BaSrNH (P63mc)

This crystal was modelled from BaCaPH (P63mc) by replacing P by N, then replacing Ca by Sr.

Method
We optimised the atoms and lattice with plane-wave r2SCAN in VASP, keeping the symmetry. We then ran the hybrid HSE06 (VASP) on the result. For comparison we relaxed it with PBEsol (GPAW) and r2SCAN+D3(BJ) (GPAW).

Computing times, on virtual CPUs of a shared Intel Xeon server
Method | k-points | One run
r2SCAN (VASP) | 7×7×3 | not given
PBEsol (GPAW) | 7×7×3 | 2.1 min on 2 CPUs
r2SCAN+D3(BJ) (GPAW) | 7×7×3 | 5.4 min on 2 CPUs
DD-r2SCANH (VASP) | 4×4×2 | not given
HSE06 (VASP) | 4×4×2 | not given
HSE06+BSE (VASP) | 8×8×3 | not given
One run is the wall time to compute the 8-atom cell from scratch, at fixed geometry with those k-points, plus any analysis of its bands, orbitals and charges, which differs between methods. One run of DD-r2SCANH (VASP) leaves out the run for its permittivity. The time of a method with +BSE in its name includes its semilocal bands and screening, but not the run whose gap it borrows.

Optical values are for the mean permittivity over polarisations, from direct transitions, broadened by 0.1 eV or more, and lack excitons, local fields and phonons. They have a k-mesh of their own (12×12×6), which can leave them a few per cent off. For HSE06 they come from the transitions of r2SCAN, all moved by the difference between the direct gaps, which can jump by a few tenths of an eV where that gap changes its k-point or its bands. The onset of absorption is not the band gap. In tests on known crystals, it was typically 23% too low in PBEsol and 8% too low in r2SCAN, but 9% too high with the hybrid HSE06. In tests on transparent crystals, the index at 589 nm was typically 11% too high in PBEsol and 6% too high in r2SCAN, and 3 or 4% off with the hybrid HSE06. In tests on known crystals, the index and extinction at 193 nm were typically 0.1 off, and at times 0.6. A method whose gap is too narrow can find absorption in a crystal that is really transparent at that wavelength.

Structure
Hexagonal, P63mc (No. 186), with a = 4.496 Å, c = 10.183 Å
H 2a (0, 0, 0.4666)
N 2b (2/3, 1/3, 0.2269)
Sr 2a (0, 0, 0.2156)
Ba 2b (2/3, 1/3, 0.4738)

Ba has 3 H at 2.60 and 1 N at 2.51 Å; Sr has 2 H at 2.54 to 2.56 and 3 N at 2.60 Å.

Properties
Property | r2SCAN | HSE06 | PBEsol | r2SCAN+D3(BJ)
Band gap (eV) | 1.86 | 2.42 | 1.68 | 1.95
Formation energy (eV/atom) | −0.571 | n/a | −0.453 | −0.569
Volume per atom (Å³) | 22.28 | n/a | 21.54 | 21.74
Onset of strong absorption (10 per μm), in eV | 2.24 | 2.77 | 1.93 | n/a
Reflectance at 589 nm (%) | 26.9 | 19.5 | 32.1 | n/a
Refractive index at 589 nm | 3.15 | 2.58 | 3.35 | n/a
Extinction coefficient at 193 nm | 0.98 | 1.48 | 1.09 | n/a
Harmonic-mean electron mass (m_e) | 3.148 | n/a | n/a | n/a
Harmonic-mean hole mass (m_e) | 1.36 | n/a | n/a | n/a

In r2SCAN the gap is indirect; the valence edge is mainly N p; the conduction edge is mainly Ba d and N p. The machine-learned potential PET-MAD-S 1.6 has no result, as it relaxes the crystal to another structure. Excitons were added by the Bethe-Salpeter equation (HSE06+BSE, in VASP), on r2SCAN bands moved rigidly to the gap of HSE06. In tests, such excitons' binding energies lay 10 to 90% above those of published calculations. The ions are held still. In a polar crystal their screening weakens the real binding, at times severalfold if it is well under 1 eV. HSE06's gap is often 1 to 3 eV too narrow in a wide-gap crystal, and about 1 eV in a thin film, which puts the excitons too low by as much, and an index up to 15% too high. In HSE06+BSE, the lowest direct exciton's binding energy is 0.41 eV and the lowest bright exciton's energy is 2.21 eV. The binding energy counts from the smallest direct gap, and that exciton is dark or weak.